Relaxed structures: TaN

In TaN, a fraction x of the N atoms was replaced by C. Every composition used one cell of 12 atoms with 6 of these sites, and the atoms and the lattice relaxed.

TaN (P-62m), relaxed in r2SCAN (VASP):
{"group": "P-62m", "cell": {"a": 5.21, "c": 2.913}, "sites": [["N", "3f", 0, 0.3922, 0], ["Ta", "1a", 0, 0, 0], ["Ta", "2d", "1/3", "2/3", 0.5]]}

Ta3C2N (Ama2), relaxed in PBEsol (VASP) (doubtful: the result may have an error that comes from the set-up or the analysis):
{"group": "Ama2", "cell": {"a": 5.883, "b": 9.182, "c": 5.213}, "sites": [["C", "4b", 0.25, 0, 0.3971], ["C", "4b", 0.25, 0.1983, 0.8046], ["N", "4b", 0.25, 0.3012, 0.3029], ["Ta", "4b", 0.25, 0.4966, 0.4944], ["Ta", "8c", 0.0004, 0.3337, 0.0005]]}

Ta6C5N (Amm2), relaxed in r2SCAN (VASP) (doubtful: the result may have an error that comes from the set-up or the analysis):
{"group": "Amm2", "cell": {"a": 5.945, "b": 9.011, "c": 5.401}, "sites": [["C", "2a", 0, 0, 0.5979], ["C", "4d", 0, 0.2, 0.2074], ["C", "4e", 0.5, 0.1942, 0.2011], ["N", "2b", 0.5, 0, 0.604], ["Ta", "2a", 0, 0, 0.9891], ["Ta", "2b", 0.5, 0, 0.9864], ["Ta", "8f", 0.2496, 0.168, 0.5014]]}

Ta6C5N (Amm2), relaxed in PBEsol (VASP):
{"group": "Amm2", "cell": {"a": 5.923, "b": 8.918, "c": 5.377}, "sites": [["C", "2a", 0, 0, 0.5968], ["C", "4d", 0, 0.2011, 0.2093], ["C", "4e", 0.5, 0.1952, 0.2024], ["N", "2b", 0.5, 0, 0.6024], ["Ta", "2a", 0, 0, 0.9878], ["Ta", "2b", 0.5, 0, 0.9855], ["Ta", "8f", 0.2501, 0.1681, 0.5011]]}

TaC (P-62m), relaxed in r2SCAN (VASP):
{"group": "P-62m", "cell": {"a": 5.304, "c": 2.997}, "sites": [["C", "3f", 0, 0.4043, 0], ["Ta", "1a", 0, 0, 0], ["Ta", "2d", "1/3", "2/3", 0.5]]}
